Relaxed structures: Ir2ZnSi2

The amount of Ge in Ir2ZnSi2 was varied, by putting it in place of one Si atom in cells of 30, 15 and 10 atoms. In each cell the atoms and the lattice relaxed.

Ge substituting for Si in Ir2ZnSi2 (P-3m1), 8.33% Ge, relaxed in PBE (VASP):
{"group": "P31m", "cell": {"a": 7.035, "c": 10.657}, "sites": [["Ge", "1a", 0, 0, 0.8289], ["Ir", "1a", 0, 0, 0.1089], ["Ir", "1a", 0, 0, 0.5989], ["Ir", "2b", "1/3", "2/3", 0.1007], ["Ir", "2b", "1/3", "2/3", 0.5983], ["Ir", "3c", 0, 0.6523, 0.8984], ["Ir", "3c", 0, 0.6642, 0.399], ["Si", "1a", 0, 0, 0.3305], ["Si", "2b", "1/3", "2/3", 0.3241], ["Si", "2b", "1/3", "2/3", 0.8214], ["Si", "3c", 0, 0.6637, 0.6735], ["Si", "3c", 0, 0.6639, 0.1758], ["Zn", "3c", 0, 0.3258, 0.0022], ["Zn", "3c", 0, 0.3319, 0.499]]}

Ge substituting for Si in Ir2ZnSi2 (P-3m1), 16.7% Ge, relaxed in PBE (VASP):
15
Lattice="4.0813 0 5.3039 -2.0406 3.5345 5.3039 -2.0406 -3.5345 5.3039" pbc="T T T"
Zn -0.036 -0.024 5.29
Ir 0.074 -2.412 6.368
Ir 1.955 1.142 6.368
Ir -2.029 1.27 6.368
Ge -2.041 -1.178 7.124
Si 2.041 -1.178 7.147
Si 0 2.356 7.189
Si 0.003 -2.373 8.765
Si -2.027 1.189 8.765
Si 2.025 1.184 8.765
Ir 2.041 -1.178 9.509
Ir -2.041 -1.178 9.572
Ir 0 2.356 9.571
Zn 2.038 -3.491 10.594
Zn 0.038 -0.019 10.594

Ge substituting for Si in Ir2ZnSi2 (P-3m1), 25% Ge, relaxed in PBE (VASP):
10
Lattice="4.0998 0 0 -2.0499 3.5505 0 0 0 10.5589" pbc="T T T"
Ir 2.05 1.184 1.04
Ge 0 2.367 1.857
Si 2.05 1.184 3.487
Ir 0 2.367 4.309
Zn 0 0 5.311
Ir 2.05 1.184 6.325
Si 0 2.367 7.089
Si 2.05 1.184 8.703
Ir 0 2.367 9.457
Zn 0 0 10.496
